Relaxed structures from a DFT study of Zr on B's site in BN (F-43m)

They can include metastable forms, forms that only their symmetry keeps from distorting, and reference structures, such as a clean host or a free molecule. Many lattices were held, and may come from another functional.

A supercell with the defect (31 B, 32 N and 1 Zr atoms, charge +1), relaxed in r2SCAN:
64
Lattice="0 7.2267 0 -7.2267 0 0 0 0 7.2267" pbc="T T T"
B -3.613 0 0.001
Zr 0 0 0.001
B -5.359 1.867 0.027
B -3.613 3.613 0.001
B 0 3.613 0.001
B -1.868 5.359 0.027
N -2.71 0.9 0.902
N -4.484 2.743 0.909
N -0.901 2.71 0.902
N -6.326 4.517 0.902
N -2.743 4.484 0.909
N -4.517 6.326 0.902
N -6.127 1.1 1.101
N -1.1 6.127 1.101
B -3.603 1.816 1.817
B -5.411 3.623 1.817
B -1.816 3.603 1.817
B -3.624 5.41 1.817
B -5.359 0.026 1.868
B -7.201 1.867 1.868
B -0.026 5.359 1.868
B -1.868 7.201 1.868
N -4.484 0.907 2.744
N -0.901 0.9 2.711
N -6.319 2.743 2.744
N -2.71 2.71 2.711
N -4.517 4.516 2.711
N -0.908 4.484 2.744
N -6.326 6.326 2.711
N -2.743 6.319 2.744
B -3.613 0 3.614
B 0 0 3.614
B -5.411 1.816 3.625
B -1.816 1.816 3.604
B -3.613 3.613 3.614
B 0 3.613 3.614
B -5.411 5.41 3.604
B -1.816 5.41 3.625
N -6.326 0.9 4.518
N -2.743 0.907 4.485
N -4.517 2.71 4.518
N -0.908 2.743 4.485
N -6.319 4.484 4.485
N -2.71 4.516 4.518
N -4.484 6.319 4.485
N -0.901 6.326 4.518
B -1.868 0.026 5.36
B -3.624 1.816 5.411
B -0.026 1.867 5.36
B -5.411 3.603 5.411
B -1.816 3.623 5.411
B -7.201 5.359 5.36
B -3.603 5.41 5.411
B -5.359 7.201 5.36
N -1.1 1.1 6.128
N -6.127 6.127 6.128
N -4.517 0.9 6.327
N -6.326 2.71 6.327
N -2.743 2.743 6.32
N -4.484 4.484 6.32
N -0.901 4.517 6.327
N -2.71 6.326 6.327
B -1.868 1.867 7.202
B -5.359 5.359 7.202

A supercell with the defect (107 B, 108 N and 1 Zr atoms, charge +1), relaxed in r2SCAN:
216
Lattice="0 10.84 0 -10.84 0 0 0 0 10.84" pbc="T T T"
B -7.214 0 0
B -3.626 0 0
B -5.42 1.812 0
B -8.963 1.877 0.027
B -7.203 3.637 0.002
B 0 3.626 0
B -9.028 5.42 0
B -5.42 5.42 0
B -1.812 5.42 0
B -3.637 7.203 0.002
B 0 7.214 0
B -5.42 9.028 0
B -1.876 8.964 0.026
N -6.32 0.906 0.906
N -2.715 0.901 0.901
N -4.521 2.715 0.906
N -0.901 2.715 0.901
N -8.082 2.758 0.911
N -9.934 4.52 0.906
N -6.313 4.527 0.906
N -2.715 4.52 0.906
N -8.125 6.319 0.906
N -4.527 6.313 0.906
N -0.906 6.32 0.906
N -9.939 8.125 0.901
N -6.32 8.125 0.906
N -2.757 8.083 0.91
N -8.126 9.939 0.901
N -4.52 9.934 0.906
N -9.735 1.105 1.107
N -1.102 9.738 1.102
B -5.42 0 1.812
B -7.2 1.821 1.821
B -3.622 1.813 1.813
B -9.019 3.64 1.821
B -5.417 3.62 1.811
B -1.813 3.622 1.813
B -7.22 5.423 1.811
B -3.619 5.417 1.811
B 0 5.42 1.812
B -9.027 7.218 1.813
B -5.423 7.221 1.811
B -1.821 7.2 1.821
B -7.218 9.027 1.813
B -3.64 9.019 1.821
B -8.963 0.026 1.878
B -10.814 1.877 1.878
B -0.026 8.964 1.876
B -1.876 10.814 1.876
N -4.521 0.905 2.715
N -0.901 0.901 2.715
N -6.314 2.718 2.718
N -2.711 2.711 2.711
N -8.122 4.526 2.718
N -4.517 4.517 2.713
N -0.906 4.52 2.715
N -9.935 6.319 2.715
N -6.323 6.323 2.713
N -2.718 6.314 2.718
N -8.129 8.129 2.711
N -4.526 8.122 2.718
N -9.939 9.939 2.715
N -6.32 9.934 2.715
N -8.082 0.91 2.759
N -9.93 2.758 2.759
N -0.91 8.083 2.757
N -2.757 9.93 2.757
B -7.202 0.002 3.637
B 0 0 3.626
B -9.019 1.821 3.64
B -5.417 1.812 3.62
B -1.813 1.813 3.622
B -10.838 3.638 3.637
B -7.22 3.62 3.62
B -3.616 3.617 3.616
B -9.028 5.423 3.62
B -5.42 5.42 3.616
B -1.811 5.417 3.619
B -7.223 7.224 3.616
B -3.619 7.221 3.619
B -0.002 7.203 3.637
B -9.027 9.027 3.622
B -5.423 9.029 3.619
B -1.821 9.019 3.64
B -3.637 10.838 3.637
N -9.934 0.906 4.52
N -6.313 0.905 4.527
N -2.715 0.905 4.521
N -8.122 2.718 4.526
N -4.517 2.713 4.517
N -0.906 2.715 4.521
N -9.935 4.527 4.527
N -6.321 4.519 4.519
N -2.713 4.517 4.517
N -8.127 6.323 4.517
N -4.519 6.321 4.519
N -0.906 6.313 4.527
N -9.935 8.125 4.521
N -6.323 8.127 4.517
N -2.718 8.122 4.526
N -8.125 9.934 4.521
N -4.527 9.934 4.527
N -0.906 9.934 4.52
B -9.028 0 5.42
B -5.42 0 5.42
B -1.812 0 5.42
B -7.22 1.812 5.423
B -3.62 1.812 5.417
B 0 1.812 5.42
B -9.028 3.62 5.423
B -5.42 3.616 5.42
B -1.811 3.62 5.417
B -7.224 5.42 5.42
B -3.616 5.42 5.42
B 0 5.42 5.42
B -9.028 7.22 5.417
B -5.42 7.224 5.42
B -1.811 7.221 5.423
B -7.22 9.029 5.417
B -3.619 9.029 5.423
B 0 9.028 5.42
N -8.125 0.905 6.32
N -4.527 0.905 6.313
N -0.906 0.906 6.32
N -9.935 2.715 6.32
N -6.323 2.713 6.323
N -2.718 2.718 6.314
N -8.127 4.517 6.323
N -4.519 4.519 6.321
N -0.906 4.527 6.313
N -9.935 6.313 6.313
N -6.321 6.321 6.321
N -2.713 6.323 6.323
N -8.122 8.122 6.314
N -4.517 8.127 6.323
N -0.906 8.125 6.32
N -9.934 9.934 6.32
N -6.313 9.934 6.313
N -2.715 9.934 6.32
B -3.637 0.002 7.202
B 0 0 7.214
B -9.027 1.813 7.218
B -5.423 1.812 7.22
B -1.821 1.821 7.2
B -7.224 3.616 7.224
B -3.62 3.62 7.22
B -0.002 3.637 7.203
B -9.028 5.417 7.22
B -5.42 5.42 7.224
B -1.811 5.423 7.22
B -10.838 7.203 7.202
B -7.22 7.22 7.22
B -3.616 7.224 7.223
B -9.019 9.019 7.2
B -5.417 9.029 7.22
B -1.813 9.027 7.218
B -7.203 10.838 7.203
N -9.94 0.9 8.126
N -6.32 0.905 8.125
N -2.759 0.91 8.082
N -8.129 2.711 8.129
N -4.526 2.718 8.122
N -0.911 2.758 8.082
N -9.935 4.52 8.125
N -6.323 4.517 8.127
N -2.718 4.526 8.122
N -8.122 6.314 8.122
N -4.517 6.323 8.127
N -0.906 6.319 8.125
N -9.93 8.081 8.082
N -6.314 8.122 8.122
N -2.711 8.129 8.129
N -8.082 9.93 8.082
N -4.521 9.934 8.125
N -0.901 9.939 8.126
B -5.42 0 9.028
B -1.878 0.026 8.963
B -7.218 1.813 9.027
B -3.64 1.821 9.019
B -0.027 1.877 8.963
B -9.027 3.622 9.027
B -5.423 3.62 9.028
B -1.821 3.64 9.019
B -7.22 5.417 9.028
B -3.62 5.423 9.028
B 0 5.42 9.028
B -9.019 7.2 9.019
B -5.417 7.22 9.028
B -1.813 7.218 9.027
B -10.814 8.962 8.963
B -7.2 9.019 9.019
B -3.622 9.027 9.027
B -8.963 10.813 8.963
N -1.107 1.105 9.735
N -9.735 9.733 9.735
N -8.126 0.9 9.94
N -4.52 0.906 9.934
N -9.94 2.714 9.94
N -6.32 2.715 9.935
N -2.759 2.758 9.93
N -8.125 4.52 9.935
N -4.527 4.527 9.935
N -0.906 4.52 9.934
N -9.934 6.32 9.934
N -6.313 6.313 9.935
N -2.715 6.319 9.935
N -8.082 8.081 9.93
N -4.521 8.125 9.935
N -0.901 8.125 9.939
N -6.32 9.934 9.934
N -2.715 9.939 9.939
Zr -10.836 0.004 10.836
B -1.878 1.877 10.814
B -3.637 3.638 10.838
B -7.202 7.203 10.838
B -8.963 8.962 10.814

A supercell with the defect (31 B, 32 N and 1 Zr atoms, charge +1), relaxed in HSE06 with r2SCAN's correction to the forces for the k-mesh:
64
Lattice="0 7.1949 0 -7.1949 0 0 0 0 7.1949" pbc="T T T"
B -5.334 1.861 0.023
B -1.859 5.336 0.024
N -2.699 0.896 0.898
N -4.465 2.73 0.905
N -0.898 2.697 0.898
N -6.299 4.496 0.898
N -2.732 4.463 0.905
N -4.498 6.297 0.898
N -6.1 1.094 1.096
N -1.097 6.098 1.097
B -3.587 1.809 1.807
B -5.386 3.608 1.807
B -1.807 3.589 1.807
B -3.606 5.388 1.807
B -5.334 0.025 1.859
B -7.17 1.861 1.859
B -0.024 5.336 1.859
B -1.859 7.171 1.859
N -4.465 0.903 2.732
N -0.898 0.896 2.699
N -6.292 2.73 2.732
N -2.699 2.697 2.699
N -4.498 4.496 2.699
N -0.905 4.463 2.732
N -6.299 6.297 2.699
N -2.732 6.29 2.732
B -7.194 0.001 3.596
B -3.597 0.001 3.597
B -5.386 1.809 3.606
B -1.807 1.809 3.587
B -7.194 3.598 3.597
B -3.596 3.598 3.596
B -5.386 5.388 3.587
B -1.807 5.388 3.606
N -6.299 0.896 4.498
N -2.732 0.903 4.465
N -4.497 2.697 4.497
N -0.905 2.73 4.465
N -6.292 4.463 4.465
N -2.699 4.496 4.498
N -4.465 6.29 4.465
N -0.898 6.297 4.498
B -1.859 0.025 5.334
B -0.023 1.861 5.334
B -7.17 5.336 5.334
B -5.334 7.172 5.334
B -3.606 1.809 5.386
B -5.386 3.589 5.386
B -1.807 3.608 5.386
B -3.587 5.388 5.386
N -1.096 1.095 6.1
N -6.1 6.099 6.1
N -4.498 0.896 6.299
N -6.299 2.697 6.299
N -2.732 2.73 6.292
N -4.465 4.463 6.292
N -0.898 4.496 6.299
N -2.699 6.297 6.299
B -3.596 0.001 7.194
Zr 0.001 0.001 7.194
B -1.859 1.861 7.17
B -7.194 3.598 7.194
B -3.597 3.598 7.194
B -5.334 5.336 7.17

A supercell with the defect (31 B, 32 N and 1 Zr atoms, charge +1), relaxed in PBEsol with r2SCAN's correction to the forces for the k-mesh:
64
Lattice="0 7.2134 0 -7.2134 0 0 0 0 7.2134" pbc="T T T"
B -5.349 1.864 0.022
B -1.861 5.352 0.021
N -2.706 0.898 0.9
N -4.477 2.737 0.907
N -0.9 2.704 0.9
N -6.315 4.507 0.9
N -2.738 4.475 0.907
N -4.51 6.313 0.9
N -6.115 1.098 1.102
N -1.098 6.116 1.098
B -3.597 1.814 1.812
B -5.4 3.617 1.812
B -1.812 3.599 1.812
B -3.614 5.402 1.812
B -5.35 0.023 1.862
B -7.191 1.864 1.862
B -0.021 5.352 1.861
B -1.861 7.193 1.861
N -4.476 0.905 2.739
N -0.9 0.898 2.706
N -6.308 2.737 2.739
N -2.706 2.704 2.706
N -4.509 4.507 2.706
N -0.907 4.475 2.738
N -6.315 6.313 2.706
N -2.738 6.306 2.738
B -7.213 0.001 3.606
B -3.605 0.001 3.605
B -5.4 1.814 3.615
B -1.812 1.814 3.597
B -7.212 3.608 3.605
B -3.606 3.608 3.606
B -5.4 5.401 3.597
B -1.812 5.402 3.614
N -6.316 0.898 4.51
N -2.739 0.905 4.476
N -4.509 2.704 4.509
N -0.907 2.737 4.477
N -6.308 4.474 4.476
N -2.706 4.507 4.509
N -4.477 6.306 4.477
N -0.9 6.313 4.51
B -1.862 0.023 5.35
B -0.022 1.864 5.349
B -7.191 5.351 5.35
B -5.349 7.192 5.349
B -3.615 1.814 5.4
B -5.4 3.598 5.4
B -1.812 3.617 5.4
B -3.597 5.401 5.4
N -1.102 1.098 6.115
N -6.115 6.111 6.115
N -4.51 0.898 6.316
N -6.316 2.703 6.316
N -2.739 2.737 6.308
N -4.476 4.474 6.308
N -0.9 4.507 6.315
N -2.706 6.313 6.315
Zr -7.209 0.004 7.209
B -3.606 0.001 7.213
B -1.862 1.864 7.191
B -7.213 3.608 7.213
B -3.605 3.608 7.212
B -5.35 5.351 7.191
